Relaxed structures: IrSn2

In IrSn2, one Sn atom in 16 was replaced by Mg, Ni or Pt. All runs used one cell of 24 atoms, in which the atoms and the lattice relaxed.

Mg substituting for Sn in IrSn2 (Fm-3m), 1 in 16, relaxed in r2SCAN:
{"group": "F-43m", "cell": {"a": 12.707}, "sites": [["Ir", "16e", 0.1249, 0.1249, 0.6249], ["Ir", "16e", 0.1273, 0.1273, 0.1273], ["Mg", "4a", 0, 0, 0], ["Sn", "4b", 0, 0, 0.5], ["Sn", "4c", 0.25, 0.25, 0.25], ["Sn", "4d", 0.25, 0.25, 0.75], ["Sn", "24f", 0, 0, 0.2452], ["Sn", "24g", 0.0007, 0.25, 0.75]]}

Mg substituting for Sn in IrSn2 (Fm-3m), 1 in 16, relaxed in PBEsol:
{"group": "F-43m", "cell": {"a": 12.665}, "sites": [["Ir", "16e", 0.1249, 0.1249, 0.6249], ["Ir", "16e", 0.1273, 0.1273, 0.1273], ["Mg", "4a", 0, 0, 0], ["Sn", "4b", 0, 0, 0.5], ["Sn", "4c", 0.25, 0.25, 0.25], ["Sn", "4d", 0.25, 0.25, 0.75], ["Sn", "24f", 0, 0, 0.2454], ["Sn", "24g", 0.0008, 0.25, 0.75]]}

Mg substituting for Sn in IrSn2 (Fm-3m), 1 in 16, relaxed in r2SCAN+SOC:
{"group": "F-43m", "cell": {"a": 12.699}, "sites": [["Ir", "16e", 0.1249, 0.1249, 0.6249], ["Ir", "16e", 0.1274, 0.1274, 0.1274], ["Mg", "4a", 0, 0, 0], ["Sn", "4b", 0, 0, 0.5], ["Sn", "4c", 0.25, 0.25, 0.25], ["Sn", "4d", 0.25, 0.25, 0.75], ["Sn", "24f", 0, 0, 0.2453], ["Sn", "24g", 0.0007, 0.25, 0.75]]}

Ni substituting for Sn in IrSn2 (Fm-3m), 1 in 16, relaxed in r2SCAN:
{"group": "F-43m", "cell": {"a": 12.647}, "sites": [["Ir", "16e", 0.1239, 0.1239, 0.1239], ["Ir", "16e", 0.1247, 0.1247, 0.6247], ["Ni", "4a", 0, 0, 0], ["Sn", "4b", 0, 0, 0.5], ["Sn", "4c", 0.25, 0.25, 0.25], ["Sn", "4d", 0.25, 0.25, 0.75], ["Sn", "24f", 0, 0, 0.2436], ["Sn", "24g", 0, 0.25, 0.25]]}

Ni substituting for Sn in IrSn2 (Fm-3m), 1 in 16, relaxed in PBEsol:
{"group": "F-43m", "cell": {"a": 12.608}, "sites": [["Ir", "16e", 0.1239, 0.1239, 0.1239], ["Ir", "16e", 0.1245, 0.1245, 0.6245], ["Ni", "4a", 0, 0, 0], ["Sn", "4b", 0, 0, 0.5], ["Sn", "4c", 0.25, 0.25, 0.25], ["Sn", "4d", 0.25, 0.25, 0.75], ["Sn", "24f", 0, 0, 0.2433], ["Sn", "24g", 0.0001, 0.25, 0.25]]}

Ni substituting for Sn in IrSn2 (Fm-3m), 1 in 16, relaxed in r2SCAN+SOC:
{"group": "F-43m", "cell": {"a": 12.643}, "sites": [["Ir", "16e", 0.1239, 0.1239, 0.1239], ["Ir", "16e", 0.1247, 0.1247, 0.6247], ["Ni", "4a", 0, 0, 0], ["Sn", "4b", 0, 0, 0.5], ["Sn", "4c", 0.25, 0.25, 0.25], ["Sn", "4d", 0.25, 0.25, 0.75], ["Sn", "24f", 0, 0, 0.2436], ["Sn", "24g", 0.0001, 0.25, 0.75]]}

Pt substituting for Sn in IrSn2 (Fm-3m), 1 in 16, relaxed in r2SCAN:
{"group": "F-43m", "cell": {"a": 12.678}, "sites": [["Ir", "16e", 0.1249, 0.1249, 0.1249], ["Ir", "16e", 0.1249, 0.1249, 0.6249], ["Pt", "4a", 0, 0, 0], ["Sn", "4b", 0, 0, 0.5], ["Sn", "4c", 0.25, 0.25, 0.25], ["Sn", "4d", 0.25, 0.25, 0.75], ["Sn", "24f", 0, 0, 0.2457], ["Sn", "24g", 0.0003, 0.25, 0.25]]}

Pt substituting for Sn in IrSn2 (Fm-3m), 1 in 16, relaxed in PBEsol:
{"group": "F-43m", "cell": {"a": 12.639}, "sites": [["Ir", "16e", 0.1246, 0.1246, 0.1246], ["Ir", "16e", 0.1246, 0.1246, 0.6246], ["Pt", "4a", 0, 0, 0], ["Sn", "4b", 0, 0, 0.5], ["Sn", "4c", 0.25, 0.25, 0.25], ["Sn", "4d", 0.25, 0.25, 0.75], ["Sn", "24f", 0, 0, 0.2456], ["Sn", "24g", 0.0004, 0.25, 0.25]]}

Pt substituting for Sn in IrSn2 (Fm-3m), 1 in 16, relaxed in r2SCAN+SOC:
{"group": "F-43m", "cell": {"a": 12.675}, "sites": [["Ir", "16e", 0.1246, 0.1246, 0.1246], ["Ir", "16e", 0.1249, 0.1249, 0.6249], ["Pt", "4a", 0, 0, 0], ["Sn", "4b", 0, 0, 0.5], ["Sn", "4c", 0.25, 0.25, 0.25], ["Sn", "4d", 0.25, 0.25, 0.75], ["Sn", "24f", 0, 0, 0.246], ["Sn", "24g", 0.0002, 0.25, 0.25]]}
